Trigonal CoNi3Cu2 from first principles

The starting structure is that of Ni (Fm-3m), with 1/3 of the Ni replaced by Cu and 1/6 of the Ni replaced by Co in one ordered arrangement.

Structure relaxed by r2SCAN in our DFT code. Also run on that structure: PBEsol+SOC (VASP). Relaxed separately: the hybrid HSE06 (our DFT code) and PBEsol (our DFT code).

Computing times, on virtual CPUs of a shared AMD EPYC server
Method | k-points | One run
r2SCAN (our DFT code) | 16×16×3 | 1.9 min on 1 CPU
PBEsol (our DFT code) | 16×16×3 | 88 s on 1 CPU
PBEsol+SOC (VASP) | 16×16×3 | not given
LAK (VASP) | 16×16×3 | not given
TASK (VASP) | 16×16×3 | not given
HSEsol (our DFT code) | 13×13×3 | 64 s on 8 CPUs
HSE06 (our DFT code) | 13×13×3 | 1.7 min on 8 CPUs
PBEsol+DMFT (w2dynamics) | 24×24×4 | not given
One run is the wall time to compute the 6-atom cell from scratch, at fixed geometry with those k-points, plus any analysis of its bands, orbitals and charges, which differs between methods. DMFT's k-points and times are for primitive cells, which can have fewer atoms, and one run covers its bands and all the iterations of its loop.

r2SCAN tends to overstate a metal's moments. HSE06 tends to make a metal's bands too wide and its moments too large, so a GGA is often nearer to measurement. The density of states is a broadened average over interpolated bands, and can be 20% or more from the value at the Fermi level itself. Bulk CoNi3Cu2 was computed with parallel spins. At its relaxed geometry under PBEsol, one antiparallel start ends within 15 meV per magnetic atom, so the true order is left open.

Trigonal, P3m1 (No. 156), with a = 2.474 Å, c = 12.239 Å
Co 1b (1/3, 2/3, 0.6683)
Ni 1a (0, 0, 0.9962), 1c (2/3, 1/3, 0.8318), 1a (0, 0, 0.5046)
Cu 1c (2/3, 1/3, 0.3351), 1b (1/3, 2/3, 0.1640)

Property | Method and value
Formation energy (eV/atom) | r2SCAN gives 0.015, PBEsol gives 0.007
Spin moment per atom (μB) | r2SCAN gives 0.62, HSE06 gives 0.79, PBEsol gives 0.53, PBEsol+SOC gives 0.52
Volume per atom (Å³) | r2SCAN gives 10.81, PBEsol gives 10.66
Bulk modulus (GPa) | PBEsol gives 211
Density of states at E_F (states/eV per atom) | r2SCAN gives 0.85, HSE06 gives 0.29, PBEsol gives 0.97, PBEsol+SOC gives 0.99
Shear modulus (GPa) | PBEsol gives 92
Debye temperature from elasticity (K) | PBEsol gives 473

It has no band gap in r2SCAN, and the states at the Fermi level are mainly Ni d. It has none in HSEsol or HSE06 either. The force field EAM disagrees on the bulk modulus, giving 151 GPa. Local-orbital PBEsol in the program CP2K has no result, as it didn't converge within the allowed steps. Dynamical mean-field theory (PBEsol+DMFT in w2dynamics; U = 7.3 eV and J = 0.88 eV on Co d; U = 8.5 eV and J = 0.93 eV on Ni d) describes the paramagnet at 600 K. Such results depend on U and J. The paramagnet is a metal whose quasiparticles are damped, so its mass enhancement is rough. It has a mass enhancement of 2.3 and unscreened d moments of up to 1.0 μB.

At 0 K, r2SCAN finds no imaginary vibration at the zone centre.